Computed properties of V5Cr4Ni (P4/mmm)

The starting structure is a calculated one from the Alexandria database (agm003644399).

Method
The geometry is from r2SCAN (our DFT code, 500 eV cutoff) under symmetry constraints. Single-point runs followed with the hybrid HSE06 (our DFT code). Values from PBEsol (our DFT code) and the machine-learned potential PET-OMat-S follow a separate relaxation.

Computing times, on virtual CPUs of a shared AMD EPYC server
Method | k-points | One run
r2SCAN (our DFT code) | 11×11×2 | 59 s on 1 CPU
r2SCAN (VASP) | 11×11×2 | not given
PBEsol (our DFT code) | 11×11×2 | 34 s on 1 CPU
r2SCAN (our DFT code, second run) | 11×11×2 | 39 s on 1 CPU
HSE06 (our DFT code) | 10×10×2 | 56 s on 4 CPUs
HISS (our DFT code) | 10×10×2 | 61 s on 4 CPUs
PET-OMat-S | n/a | under 1 s on 1 CPU
One run is the wall time to compute the 10-atom cell from scratch, at fixed geometry with those k-points, plus any analysis of its bands, orbitals and charges, which differs between methods.

The properties listed below are for a state with no moment on Cr or Ni. HSE06 tends to make a metal's bands too wide and its moments too large, so a GGA is often nearer to measurement. The density of states is a broadened average over interpolated bands, and can be 20% or more from the value at the Fermi level itself.

Structure
The crystal is tetragonal (P4/mmm). Its primitive cell in extended XYZ format, in Å:
10
Lattice="2.9087 0 0 0 2.9087 0 0 0 14.3267" pbc="T T T"
V 0 0 0
V 0 0 2.888
V 0 0 11.439
V 0 0 5.694
V 0 0 8.632
Cr 1.454 1.454 1.442
Cr 1.454 1.454 12.885
Cr 1.454 1.454 4.358
Cr 1.454 1.454 9.969
Ni 1.454 1.454 7.163

Properties
Formation energy (eV/atom): r2SCAN gives 0.018, PBEsol gives −0.086, PET-OMat-S gives −0.078
Volume per atom (Å³): r2SCAN gives 12.12, PBEsol gives 11.90, PET-OMat-S gives 12.36
Bulk modulus (GPa): PBEsol gives 235, PET-OMat-S gives 201
Density of states at E_F (states/eV per atom): r2SCAN gives 0.99, HSE06 gives 0.58, PBEsol gives 1.04
Highest phonon at Γ (cm⁻¹): PBEsol gives 340, PET-OMat-S gives 318

It has no band gap in r2SCAN, and the states at the Fermi level are mainly V d and Cr d. It has none in HSE06 or HISS either.

Stability
At 0 K, PBEsol finds no imaginary vibration at the zone centre.